Relaxed structures: HfO2

In HfO2, one O atom in 18 was replaced by F, As or Se. All runs used one cell of 27 atoms, in which the atoms and the lattice relaxed.

F substituting for O in HfO2 (P-3m1), 1 in 18, spin-polarized, relaxed in PBE+D3(BJ) (VASP):
{"group": "R3m", "cell": {"a": 9.731, "c": 13.487}, "sites": [["F", "3a", 0, 0, 0.3712], ["Hf", "9b", 0.2166, 0.4332, 0.1223], ["Hf", "9b", 0.2219, 0.4437, 0.7733], ["Hf", "9b", 0.2221, 0.111, 0.7741], ["O", "3a", 0, 0, 0.037], ["O", "3a", 0, 0, 0.7035], ["O", "9b", 0.1083, 0.2165, 0.1852], ["O", "9b", 0.1105, 0.2211, 0.5153], ["O", "9b", 0.111, 0.5555, 0.5117], ["O", "18c", 0.0053, 0.3344, 0.0404]]}

As substituting for O in HfO2 (P-3m1), 1 in 18, spin-polarized, relaxed in PBE+D3(BJ) (VASP):
{"group": "R3m", "cell": {"a": 9.774, "c": 14.782}, "sites": [["As", "3a", 0, 0, 0.3065], ["Hf", "9b", 0.2183, 0.4366, 0.1026], ["Hf", "9b", 0.2208, 0.4416, 0.793], ["Hf", "9b", 0.2215, 0.1107, 0.7797], ["O", "3a", 0, 0, 0.0661], ["O", "3a", 0, 0, 0.7157], ["O", "9b", 0.091, 0.5455, 0.847], ["O", "9b", 0.1049, 0.2098, 0.4978], ["O", "9b", 0.1077, 0.2154, 0.8505], ["O", "18c", 0.0009, 0.3471, 0.3833]]}

Se substituting for O in HfO2 (P-3m1), 1 in 18, relaxed in PBE+D3(BJ) (VASP):
{"group": "R3m", "cell": {"a": 9.755, "c": 15.358}, "sites": [["Hf", "9b", 0.2191, 0.4382, 0.1141], ["Hf", "9b", 0.2215, 0.1107, 0.781], ["Hf", "9b", 0.2216, 0.4431, 0.7787], ["O", "3a", 0, 0, 0.0505], ["O", "3a", 0, 0, 0.7187], ["O", "9b", 0.1075, 0.215, 0.5062], ["O", "9b", 0.1108, 0.2216, 0.8443], ["O", "9b", 0.111, 0.5555, 0.8404], ["O", "18c", 0.0026, 0.3305, 0.7179], ["Se", "3a", 0, 0, 0.329]]}
